Relaxed structures: MgGeO2

Hydrostatic pressure was applied to MgGeO2. The atoms and the lattice relaxed at each pressure.

MgGeO2 (C2/m), at 5 GPa, relaxed in rev-vdW-DF2 (VASP):
{"group": "C2/m", "cell": {"a": 4.265, "b": 4.186, "c": 10.228, "beta": 92.79}, "sites": [["Ge", "4i", 0.1797, 0, 0.3722], ["Mg", "4i", 0.2372, 0.5, 0.9002], ["O", "4i", 0.239, 0, 0.8955], ["O", "4i", 0.2481, 0.5, 0.4325]]}

MgGeO2 (C2/m), at 10 GPa, relaxed in rev-vdW-DF2 (VASP):
{"group": "C2/m", "cell": {"a": 4.217, "b": 4.145, "c": 9.989, "beta": 93.4}, "sites": [["Ge", "4i", 0.1774, 0, 0.3691], ["Mg", "4i", 0.2341, 0.5, 0.8987], ["O", "4i", 0.2366, 0, 0.8936], ["O", "4i", 0.2452, 0.5, 0.4312]]}

MgGeO2 (C2/m), at 20 GPa, relaxed in rev-vdW-DF2 (VASP):
{"group": "C2/m", "cell": {"a": 4.142, "b": 4.075, "c": 9.684, "beta": 94.27}, "sites": [["Ge", "4i", 0.1735, 0, 0.3651], ["Mg", "4i", 0.2296, 0.5, 0.8972], ["O", "4i", 0.2333, 0, 0.8913], ["O", "4i", 0.2409, 0.5, 0.4296]]}
